LaAu2CuGa2 (P-3m1)

LaAu2CuGa2 was derived from LaAu2AgGa2 (P-3m1) by replacing Ag by Cu.

We optimised the atoms and lattice with plane-wave PBEsol in GPAW, keeping the symmetry. For comparison we relaxed it with the machine-learned potential PET-OMat-S and r2SCAN (GPAW).

Computing times, on virtual CPUs of a shared Intel Xeon server
Method | k-points | One run
PBEsol (GPAW) | 10×10×6 | 4.4 min on 2 CPUs
r2SCAN (GPAW) | 10×10×6 | 3.3 min on 6 CPUs
PET-OMat-S | n/a | under 1 s on 1 CPU
One run is the wall time to compute the 6-atom cell from scratch, at fixed geometry with those k-points, plus any analysis of its bands, orbitals and charges, which differs between methods.

The density of states is a broadened average over interpolated bands, and can be 20% or more from the value at the Fermi level itself. A review of the runs doubts the density of states and formation energy from r2SCAN (GPAW), as this method may have relaxed the cell to another structure than the given one.

data_LaAu2CuGa2
_symmetry_space_group_name_H-M 'P-3m1'
_symmetry_Int_Tables_number 164
_cell_length_a 4.397
_cell_length_b 4.397
_cell_length_c 6.887
_cell_angle_alpha 90
_cell_angle_beta 90
_cell_angle_gamma 120
loop_
_atom_site_label
_atom_site_fract_x
_atom_site_fract_y
_atom_site_fract_z
Ga1 0.6667 0.3333 0.2885
Cu1 0 0 0.5
La1 0 0 0
Au1 0.3333 0.6667 0.319

At 0 K, PET-OMat-S finds almost no stiffness against one strain.

Method | Formation energy (eV/atom) | Volume per atom (Å³) | Density of states at E_F (states/eV per atom)
PBEsol | −0.514 | 19.22 | 0.55
PET-OMat-S | −0.508 | 19.98 | n/a
r2SCAN | −0.545 | 19.75 | 0.47

It has no band gap in PBEsol.